Ta8Nb2Ge5 (C2/m)

This crystal was derived from Ta8Nb2C5 (C2/m; itself made from Ta2C by substitution) by replacing C by Ge.

How was it computed?
The geometry is from PBEsol (420 eV cutoff) under symmetry constraints. Values from the machine-learned potential SevenNet-0 and r2SCAN+rVV10 follow a separate relaxation.

Computing times, on virtual CPUs of a shared Intel Xeon (Granite Rapids) server
Method | k-points | One run
PBEsol | 9×4×9 | 5.2 min on 2 CPUs
r2SCAN+rVV10 | 9×4×9 | 4.3 min on 2 CPUs
SevenNet-0 | n/a | under 1 s on 1 CPU
One run is the wall time to compute the 15-atom cell from scratch, at fixed geometry with those k-points, plus any analysis of its bands, orbitals and charges, which differs between methods.

A machine-learned potential finds that this structure, once disturbed, distorts and gains at least 222 meV per atom. The density of states is a broadened average over interpolated bands, and can be 20% or more from the value at the Fermi level itself.

Where are the atoms?
data_Ta8Nb2Ge5
_symmetry_space_group_name_H-M 'C2/m'
_symmetry_Int_Tables_number 12
_cell_length_a 20.517
_cell_length_b 3.297
_cell_length_c 8.023
_cell_angle_alpha 90
_cell_angle_beta 101.47
_cell_angle_gamma 90
loop_
_atom_site_label
_atom_site_fract_x
_atom_site_fract_y
_atom_site_fract_z
Ge1 0.4008 0 0.1977
Ge2 0 0 0
Ge3 0.1997 0 0.6007
Nb1 0.3299 0 0.6566
Ta1 0.5316 0 0.2596
Ta2 0.0692 0 0.5429
Ta3 0.1311 0 0.0609
Ta4 0.27 0 0.1409

What is known of its stability?
At 0 K, SevenNet-0 finds a vibration that is very soft or unstable. In PBEsol it is unstable against its elements.

What does the calculation predict?
Property | Method and value
Formation energy (eV/atom) | PBEsol gives 0.035, SevenNet-0 gives −0.138, r2SCAN+rVV10 gives 0.042
Volume per atom (Å³) | PBEsol gives 17.73, SevenNet-0 gives 18.01, r2SCAN+rVV10 gives 17.98
Bulk modulus (GPa) | SevenNet-0 gives 180
Density of states within 0.4 eV of E_F (states/eV per atom) | PBEsol gives 0.50, r2SCAN+rVV10 gives 0.43

It has no band gap in PBEsol, and the states at the Fermi level are mainly Ta d.